Relaxed structures: Ge2Sb4Se3Te5

In Ge2Sb4Se3Te5, one Sb atom in 8 (site 4 of 4) was replaced by Sn or Bi. All runs used one cell of 28 atoms, in which the atoms and the lattice relaxed.

Ge2Sb4Se3Te5 (Pm), relaxed in rev-vdW-DF2 (VASP):
{"group": "Pm", "cell": {"a": 7.234, "b": 4.194, "c": 13.719, "beta": 100.28}, "sites": [["Ge", "1a", 0.5636, 0, 0.7124], ["Ge", "1b", 0.0833, 0.5, 0.7097], ["Sb", "1a", 0.4323, 0, 0.2803], ["Sb", "1a", 0.9796, 0, 0.9875], ["Sb", "1b", 0.5141, 0.5, 0.9953], ["Sb", "1b", 0.9182, 0.5, 0.2765], ["Se", "1a", 0.7126, 0, 0.1331], ["Se", "1b", 0.3732, 0.5, 0.6188], ["Se", "1b", 0.7846, 0.5, 0.8682], ["Te", "1a", 0.1365, 0, 0.4048], ["Te", "1a", 0.2904, 0, 0.8678], ["Te", "1a", 0.8711, 0, 0.6044], ["Te", "1b", 0.2058, 0.5, 0.1282], ["Te", "1b", 0.6347, 0.5, 0.413]]}

Sn substituting for Sb (site 4 of 4) in Ge2Sb4Se3Te5 (Pm), 1 in 8, relaxed in rev-vdW-DF2 (VASP):
28
Lattice="-7.2305 4.156 0.0039 -7.2305 -4.156 0.0039 4.8133 0 13.5306" pbc="T T T"
Sn -10.679 -2.078 0.014
Te -6.052 -2.078 1.732
Se -9.631 0.027 1.846
Se -2.4 -0.027 1.843
Te -6.062 2.078 1.751
Sb -8.478 2.078 3.695
Sb -8.486 -2.078 3.778
Sb -12.012 0 3.817
Sb -4.781 0 3.813
Te -7.224 0.007 5.497
Te 0.007 -0.007 5.493
Te -3.63 -2.078 5.6
Te -3.638 2.078 5.616
Te -9.639 0.007 8.18
Te -2.408 -0.007 8.176
Se -6.052 -2.078 8.364
Se -6.044 2.078 8.373
Ge -4.888 0.007 9.638
Ge 2.342 -0.007 9.634
Ge -1.128 2.078 9.586
Ge -1.12 -2.078 9.667
Se -3.605 -2.078 11.699
Te -7.237 -0.009 11.725
Te -0.006 0.009 11.721
Se -3.662 2.078 11.712
Sb -2.516 -0.008 13.325
Sb 4.714 0.008 13.321
Sb -5.94 2.078 13.452

Bi substituting for Sb (site 4 of 4) in Ge2Sb4Se3Te5 (Pm), 1 in 8, relaxed in rev-vdW-DF2 (VASP):
28
Lattice="-7.2476 4.2029 0.0099 -7.2476 -4.2029 0.0099 4.8133 0 13.5019" pbc="T T T"
Te -6.07 -2.101 1.732
Se -9.643 0.027 1.844
Se -2.395 -0.027 1.834
Te -6.102 2.101 1.758
Sb -8.512 -2.101 3.753
Sb -12.046 0.001 3.792
Sb -4.798 -0.001 3.782
Sb -8.513 2.101 3.82
Te -7.234 -0.013 5.496
Te 0.013 0.013 5.487
Te -3.672 -2.101 5.592
Te -3.658 2.101 5.57
Te -9.661 -0.006 8.167
Te -2.413 0.006 8.157
Se -6.054 -2.101 8.371
Se -6.049 2.101 8.353
Ge -1.135 -2.101 9.574
Ge -4.898 0.008 9.616
Ge 2.35 -0.008 9.606
Ge -1.132 2.101 9.584
Se -3.616 -2.101 11.699
Te -7.267 0.023 11.714
Te -0.02 -0.023 11.704
Se -3.676 2.101 11.728
Sb -2.541 -0.007 13.317
Sb 4.706 0.007 13.307
Sb -5.95 2.101 13.447
Bi -5.933 -2.101 13.505
